Relaxed structures: MgGeN2

A uniaxial stress strained MgGeN2 along [0001]. Positive strain is tensile. The atoms and the rest of the lattice relaxed, so that the only stress is the imposed one.

MgGeN2 (P3m1), -1.6% uniaxial strain along [0001], relaxed in PBE (GPAW) (doubtful):
{"group": "P3m1", "cell": {"a": 3.255, "c": 5.331}, "sites": [["Ge", "1b", "1/3", "2/3", 0.5257], ["Mg", "1a", 0, 0, 0.9867], ["N", "1a", 0, 0, 0.3877], ["N", "1b", "1/3", "2/3", 0.8599]]}

MgGeN2 (P3m1), -0.8% uniaxial strain along [0001], relaxed in PBE (GPAW) (doubtful):
{"group": "P3m1", "cell": {"a": 3.25, "c": 5.374}, "sites": [["Ge", "1b", "1/3", "2/3", 0.5266], ["Mg", "1a", 0, 0, 0.9872], ["N", "1a", 0, 0, 0.3877], ["N", "1b", "1/3", "2/3", 0.8585]]}

MgGeN2 (P3m1), +0.8% uniaxial strain along [0001], relaxed in PBE (GPAW) (doubtful):
{"group": "P3m1", "cell": {"a": 3.24, "c": 5.461}, "sites": [["Ge", "1b", "1/3", "2/3", 0.5284], ["Mg", "1a", 0, 0, 0.9876], ["N", "1a", 0, 0, 0.3882], ["N", "1b", "1/3", "2/3", 0.8558]]}

MgGeN2 (P3m1), +1.6% uniaxial strain along [0001], relaxed in PBE (GPAW) (doubtful):
{"group": "P3m1", "cell": {"a": 3.236, "c": 5.504}, "sites": [["Ge", "1b", "1/3", "2/3", 0.5292], ["Mg", "1a", 0, 0, 0.9876], ["N", "1a", 0, 0, 0.3886], ["N", "1b", "1/3", "2/3", 0.8545]]}

MgGeN2 (P3m1), +1.6% uniaxial strain along [0001], other dimensions held, relaxed in PBE (GPAW) (doubtful):
{"group": "P3m1", "cell": {"a": 3.245, "c": 5.504}, "sites": [["Ge", "1b", "1/3", "2/3", 0.5292], ["Mg", "1a", 0, 0, 0.9872], ["N", "1a", 0, 0, 0.3889], ["N", "1b", "1/3", "2/3", 0.8547]]}
